Ga7NP6 (R3m)

The starting structure is that of GaP (F-43m), with 1/7 of the P replaced by N in one ordered arrangement.

Our DFT code relaxed the cell in r2SCAN, with our DFT code's soft PAW datasets, plane waves to 500 eV, Gaussian smearing of 0.1 eV. That geometry also served for the hybrid HSE06 (our DFT code). A copy was also relaxed with PBEsol (our DFT code).

Computing times, on virtual CPUs of a shared AMD EPYC server
Method | k-points | One run
r2SCAN (our DFT code) | 9×9×9 | 4.2 min on 2 CPUs
r2SCAN (VASP) | 9×9×9 | not given
PBEsol (our DFT code) | 9×9×9 | 3 min on 1 CPU
TASK (VASP) | 9×9×9 | not given
r2SCAN+SOC (our DFT code) | 9×9×9 | 4.3 min on 6 CPUs
PBE0-1/3 (our DFT code) | 5×5×5 | 1.8 min on 6 CPUs
HSE06 (our DFT code) | 9×9×9 | 2.7 min on 16 CPUs
One run is the wall time to compute the 14-atom cell from scratch, at fixed geometry with those k-points, plus any analysis of its bands, orbitals and charges, which differs between methods.

The formation energy's elemental references include orthorhombic P. A review of the runs doubts the band gap from r2SCAN+SOC (our DFT code), as a threshold in the analysis may have set a very small gap to zero, or decided whether a gap counts as direct.

The crystal is trigonal (R3m). Its primitive cell in POSCAR format:
Ga7NP6
1.0
-3.7741 0 0
1.887 -3.2685 0
1.887 1.0895 21.5196
N P Ga
1 6 7
Direct
0.2153 0.1077 0.323
0.9302 0.9651 0.8953
0.4985 0.2493 0.7478
0.0668 0.5334 0.6002
0.6352 0.8176 0.4528
0.7932 0.3966 0.1898
0.3619 0.6809 0.0428
0.0031 0.0015 0.0046
0.5714 0.2857 0.857
0.1396 0.5698 0.7095
0.7079 0.854 0.5619
0.2759 0.1379 0.4138
0.8661 0.4331 0.2992
0.4348 0.7174 0.1522

Method | Band gap (eV) | Formation energy (eV/atom) | Volume per atom (Å³) | Harmonic-mean electron mass (m_e)
r2SCAN | 0.04 | −0.421 | 18.96 | n/a
HSE06 | 0.43 | n/a | n/a | 0.149
PBEsol | 0.00 | −0.322 | 18.84 | n/a

The r2SCAN gap is so narrow that the bands may be crossed or inverted. PBE0-1/3 typically makes a semiconductor's gap 1.1 eV too wide. The hybrid PBE0-1/3 in our DFT code disagrees on the band gap, giving 1.51 eV. The tight-binding model GFN1-xTB disagrees on the volume per atom, giving 21.24 Å³.

At 0 K, the machine-learned potential PET-OMat-S finds no imaginary vibration in a supercell of 56 atoms.